Relaxed structures: HgZn3Se3Te

In HgZn3Se3Te, one Te atom in 4 was replaced by S, Br or Bi. All runs used one cell of 32 atoms, in which the atoms and the lattice relaxed.

HgZn3Se3Te (P3m1), relaxed in r2SCAN+rVV10:
{"group": "P3m1", "cell": {"a": 4.113, "c": 13.798}, "sites": [["Hg", "1c", "2/3", "1/3", 0.5202], ["Se", "1a", 0, 0, 0.9408], ["Se", "1c", "2/3", "1/3", 0.1739], ["Se", "1c", "2/3", "1/3", 0.7089], ["Te", "1a", 0, 0, 0.4187], ["Zn", "1a", 0, 0, 0.2282], ["Zn", "1a", 0, 0, 0.7631], ["Zn", "1c", "2/3", "1/3", 0.9962]]}

HgZn3Se3Te (P3m1), relaxed in HSE06:
{"group": "P3m1", "cell": {"a": 4.17, "c": 13.819}, "sites": [["Hg", "1c", "2/3", "1/3", 0.5174], ["Se", "1a", 0, 0, 0.9409], ["Se", "1c", "2/3", "1/3", 0.1751], ["Se", "1c", "2/3", "1/3", 0.7074], ["Te", "1a", 0, 0, 0.4214], ["Zn", "1a", 0, 0, 0.2299], ["Zn", "1a", 0, 0, 0.7617], ["Zn", "1c", "2/3", "1/3", 0.9962]]}

HgZn3Se3Te (P3m1), relaxed in HISS:
{"group": "P3m1", "cell": {"a": 4.141, "c": 13.746}, "sites": [["Hg", "1c", "2/3", "1/3", 0.5177], ["Se", "1a", 0, 0, 0.9407], ["Se", "1c", "2/3", "1/3", 0.175], ["Se", "1c", "2/3", "1/3", 0.7073], ["Te", "1a", 0, 0, 0.4214], ["Zn", "1a", 0, 0, 0.2299], ["Zn", "1a", 0, 0, 0.7617], ["Zn", "1c", "2/3", "1/3", 0.9962]]}

S substituting for Te in HgZn3Se3Te (P3m1), 1 in 4, relaxed in r2SCAN:
{"group": "P3m1", "cell": {"a": 8.228, "c": 13.71}, "sites": [["Hg", "1b", "1/3", "2/3", 0.527], ["Hg", "3d", 0.3183, 0.1592, 0.5097], ["S", "1a", 0, 0, 0.4204], ["Se", "1a", 0, 0, 0.9412], ["Se", "1b", "1/3", "2/3", 0.1717], ["Se", "1b", "1/3", "2/3", 0.7142], ["Se", "3d", 0.3281, 0.1641, 0.1788], ["Se", "3d", 0.3305, 0.1653, 0.7032], ["Se", "3d", 0.5015, 0.0031, 0.941], ["Te", "3d", 0.0055, 0.5027, 0.4192], ["Zn", "1a", 0, 0, 0.2497], ["Zn", "1a", 0, 0, 0.7626], ["Zn", "1b", "1/3", "2/3", 0.9931], ["Zn", "3d", 0.0005, 0.5003, 0.2276], ["Zn", "3d", 0.3311, 0.1656, 0.9994], ["Zn", "3d", 0.5029, 0.0058, 0.7611]]}

S substituting for Te in HgZn3Se3Te (P3m1), 1 in 4, relaxed in PBEsol:
{"group": "P3m1", "cell": {"a": 8.174, "c": 13.621}, "sites": [["Hg", "1b", "1/3", "2/3", 0.5273], ["Hg", "3d", 0.3177, 0.1588, 0.5098], ["S", "1a", 0, 0, 0.4216], ["Se", "1a", 0, 0, 0.9412], ["Se", "1b", "1/3", "2/3", 0.1717], ["Se", "1b", "1/3", "2/3", 0.7145], ["Se", "3d", 0.3276, 0.1638, 0.1793], ["Se", "3d", 0.3305, 0.1652, 0.7027], ["Se", "3d", 0.5017, 0.0033, 0.941], ["Te", "3d", 0.0056, 0.5028, 0.4192], ["Zn", "1a", 0, 0, 0.2502], ["Zn", "1a", 0, 0, 0.7623], ["Zn", "1b", "1/3", "2/3", 0.9925], ["Zn", "3d", 0.0006, 0.5003, 0.2272], ["Zn", "3d", 0.331, 0.1655, 0.9994], ["Zn", "3d", 0.5031, 0.0062, 0.7609]]}

S substituting for Te in HgZn3Se3Te (P3m1), 1 in 4, relaxed in r2SCAN+rVV10:
{"group": "P3m1", "cell": {"a": 8.178, "c": 13.655}, "sites": [["Hg", "1b", "1/3", "2/3", 0.5275], ["Hg", "3d", 0.3181, 0.159, 0.5102], ["S", "1a", 0, 0, 0.4203], ["Se", "1a", 0, 0, 0.9411], ["Se", "1b", "1/3", "2/3", 0.1714], ["Se", "1b", "1/3", "2/3", 0.7146], ["Se", "3d", 0.3278, 0.1639, 0.1789], ["Se", "3d", 0.3304, 0.1652, 0.7031], ["Se", "3d", 0.5017, 0.0033, 0.9408], ["Te", "3d", 0.0055, 0.5028, 0.4189], ["Zn", "1a", 0, 0, 0.2498], ["Zn", "1a", 0, 0, 0.7626], ["Zn", "1b", "1/3", "2/3", 0.9928], ["Zn", "3d", 0.0006, 0.5003, 0.2276], ["Zn", "3d", 0.3311, 0.1655, 0.9995], ["Zn", "3d", 0.503, 0.006, 0.7611]]}

S substituting for Te in HgZn3Se3Te (P3m1), 1 in 4, relaxed in HSE06:
{"group": "P3m1", "cell": {"a": 8.28, "c": 13.726}, "sites": [["Hg", "1b", "1/3", "2/3", 0.5247], ["Hg", "3d", 0.3184, 0.1592, 0.5086], ["S", "1a", 0, 0, 0.4235], ["Se", "1a", 0, 0, 0.9411], ["Se", "1b", "1/3", "2/3", 0.1728], ["Se", "1b", "1/3", "2/3", 0.7122], ["Se", "3d", 0.3281, 0.1641, 0.1797], ["Se", "3d", 0.3306, 0.1653, 0.7021], ["Se", "3d", 0.5015, 0.0029, 0.9409], ["Te", "3d", 0.0047, 0.5024, 0.421], ["Zn", "1a", 0, 0, 0.2507], ["Zn", "1a", 0, 0, 0.7615], ["Zn", "1b", "1/3", "2/3", 0.9932], ["Zn", "3d", 0.0005, 0.5003, 0.2283], ["Zn", "3d", 0.331, 0.1655, 0.9992], ["Zn", "3d", 0.5027, 0.0053, 0.7602]]}

S substituting for Te in HgZn3Se3Te (P3m1), 1 in 4, relaxed in HISS:
{"group": "P3m1", "cell": {"a": 8.223, "c": 13.643}, "sites": [["Hg", "1b", "1/3", "2/3", 0.524], ["Hg", "3d", 0.3177, 0.1589, 0.5091], ["S", "1a", 0, 0, 0.4234], ["Se", "1a", 0, 0, 0.9411], ["Se", "1b", "1/3", "2/3", 0.1728], ["Se", "1b", "1/3", "2/3", 0.7115], ["Se", "3d", 0.3282, 0.1641, 0.1797], ["Se", "3d", 0.3306, 0.1653, 0.7021], ["Se", "3d", 0.5014, 0.0028, 0.9407], ["Te", "3d", 0.0039, 0.502, 0.4212], ["Zn", "1a", 0, 0, 0.2505], ["Zn", "1a", 0, 0, 0.7616], ["Zn", "1b", "1/3", "2/3", 0.9933], ["Zn", "3d", 0.0006, 0.5003, 0.2285], ["Zn", "3d", 0.3311, 0.1655, 0.9992], ["Zn", "3d", 0.5024, 0.0048, 0.7601]]}

Br substituting for Te in HgZn3Se3Te (P3m1), 1 in 4, relaxed in r2SCAN:
{"group": "P3m1", "cell": {"a": 8.176, "c": 14.109}, "sites": [["Br", "1a", 0, 0, 0.3817], ["Hg", "1b", "1/3", "2/3", 0.5218], ["Hg", "3d", 0.3185, 0.1593, 0.5236], ["Se", "1a", 0, 0, 0.9448], ["Se", "1b", "1/3", "2/3", 0.1746], ["Se", "1b", "1/3", "2/3", 0.7081], ["Se", "3d", 0.0019, 0.5009, 0.9405], ["Se", "3d", 0.3308, 0.1654, 0.7125], ["Se", "3d", 0.3394, 0.1697, 0.1713], ["Te", "3d", 0.502, 0.004, 0.4212], ["Zn", "1a", 0, 0, 0.2099], ["Zn", "1a", 0, 0, 0.7706], ["Zn", "1b", "1/3", "2/3", 0.9992], ["Zn", "3d", 0.0005, 0.5003, 0.7655], ["Zn", "3d", 0.0018, 0.5009, 0.2318], ["Zn", "3d", 0.3373, 0.1686, 0.9967]]}

Br substituting for Te in HgZn3Se3Te (P3m1), 1 in 4, relaxed in PBEsol:
{"group": "P3m1", "cell": {"a": 8.128, "c": 13.976}, "sites": [["Br", "1a", 0, 0, 0.3851], ["Hg", "1b", "1/3", "2/3", 0.5204], ["Hg", "3d", 0.3174, 0.1587, 0.5232], ["Se", "1a", 0, 0, 0.9451], ["Se", "1b", "1/3", "2/3", 0.1749], ["Se", "1b", "1/3", "2/3", 0.707], ["Se", "3d", 0.0017, 0.5009, 0.9403], ["Se", "3d", 0.3304, 0.1652, 0.7116], ["Se", "3d", 0.3393, 0.1697, 0.1722], ["Te", "3d", 0.5026, 0.0053, 0.4216], ["Zn", "1a", 0, 0, 0.211], ["Zn", "1a", 0, 0, 0.7703], ["Zn", "1b", "1/3", "2/3", 0.9989], ["Zn", "3d", 0.0008, 0.5004, 0.7646], ["Zn", "3d", 0.0021, 0.501, 0.2322], ["Zn", "3d", 0.3372, 0.1686, 0.9967]]}

Br substituting for Te in HgZn3Se3Te (P3m1), 1 in 4, relaxed in r2SCAN+rVV10:
{"group": "P3m1", "cell": {"a": 8.114, "c": 14.053}, "sites": [["Br", "1a", 0, 0, 0.378], ["Hg", "1b", "1/3", "2/3", 0.5203], ["Hg", "3d", 0.3082, 0.1541, 0.5241], ["Se", "1a", 0, 0, 0.9457], ["Se", "1b", "1/3", "2/3", 0.1752], ["Se", "1b", "1/3", "2/3", 0.7069], ["Se", "3d", 0.0024, 0.5012, 0.9399], ["Se", "3d", 0.3303, 0.1651, 0.7126], ["Se", "3d", 0.341, 0.1705, 0.1711], ["Te", "3d", 0.5037, 0.0074, 0.4224], ["Zn", "1a", 0, 0, 0.2061], ["Zn", "1a", 0, 0, 0.7719], ["Zn", "1b", "1/3", "2/3", 0], ["Zn", "3d", 0.0013, 0.5007, 0.765], ["Zn", "3d", 0.0021, 0.501, 0.2335], ["Zn", "3d", 0.3385, 0.1692, 0.9967]]}

Bi substituting for Te in HgZn3Se3Te (P3m1), 1 in 4, spin-polarized, relaxed in r2SCAN:
{"group": "P3m1", "cell": {"a": 8.221, "c": 14.015}, "sites": [["Bi", "1a", 0, 0, 0.4049], ["Hg", "1b", "1/3", "2/3", 0.4991], ["Hg", "3d", 0.3011, 0.1505, 0.5297], ["Se", "1a", 0, 0, 0.9436], ["Se", "1b", "1/3", "2/3", 0.1758], ["Se", "1b", "1/3", "2/3", 0.6983], ["Se", "3d", 0.003, 0.5015, 0.9399], ["Se", "3d", 0.3345, 0.1673, 0.7146], ["Se", "3d", 0.3388, 0.1694, 0.1709], ["Te", "3d", 0.5099, 0.0198, 0.4213], ["Zn", "1a", 0, 0, 0.2074], ["Zn", "1a", 0, 0, 0.768], ["Zn", "1b", "1/3", "2/3", 0.9995], ["Zn", "3d", 0.002, 0.501, 0.2327], ["Zn", "3d", 0.0099, 0.5049, 0.7637], ["Zn", "3d", 0.3369, 0.1684, 0.9949]]}

Bi substituting for Te in HgZn3Se3Te (P3m1), 1 in 4, spin-polarized, relaxed in PBEsol:
{"group": "P3m1", "cell": {"a": 8.159, "c": 13.91}, "sites": [["Bi", "1a", 0, 0, 0.4019], ["Hg", "1b", "1/3", "2/3", 0.4945], ["Hg", "3d", 0.2963, 0.1481, 0.5308], ["Se", "1a", 0, 0, 0.9448], ["Se", "1b", "1/3", "2/3", 0.177], ["Se", "1b", "1/3", "2/3", 0.6951], ["Se", "3d", 0.0036, 0.5018, 0.9396], ["Se", "3d", 0.3342, 0.1671, 0.7151], ["Se", "3d", 0.3402, 0.1701, 0.1712], ["Te", "3d", 0.5124, 0.0247, 0.4227], ["Zn", "1a", 0, 0, 0.2037], ["Zn", "1a", 0, 0, 0.7688], ["Zn", "1b", "1/3", "2/3", 0.0003], ["Zn", "3d", 0.0021, 0.5011, 0.2343], ["Zn", "3d", 0.012, 0.506, 0.7629], ["Zn", "3d", 0.3378, 0.1689, 0.9947]]}

Bi substituting for Te in HgZn3Se3Te (P3m1), 1 in 4, spin-polarized, relaxed in r2SCAN+rVV10:
{"group": "P3m1", "cell": {"a": 8.17, "c": 13.953}, "sites": [["Bi", "1a", 0, 0, 0.4026], ["Hg", "1b", "1/3", "2/3", 0.4985], ["Hg", "3d", 0.2976, 0.1488, 0.5303], ["Se", "1a", 0, 0, 0.9442], ["Se", "1b", "1/3", "2/3", 0.1763], ["Se", "1b", "1/3", "2/3", 0.6972], ["Se", "3d", 0.0034, 0.5017, 0.9397], ["Se", "3d", 0.3345, 0.1672, 0.7148], ["Se", "3d", 0.3397, 0.1699, 0.1709], ["Te", "3d", 0.5107, 0.0214, 0.4218], ["Zn", "1a", 0, 0, 0.2051], ["Zn", "1a", 0, 0, 0.7685], ["Zn", "1b", "1/3", "2/3", 0], ["Zn", "3d", 0.0022, 0.5011, 0.2336], ["Zn", "3d", 0.0105, 0.5053, 0.7634], ["Zn", "3d", 0.3375, 0.1687, 0.9948]]}
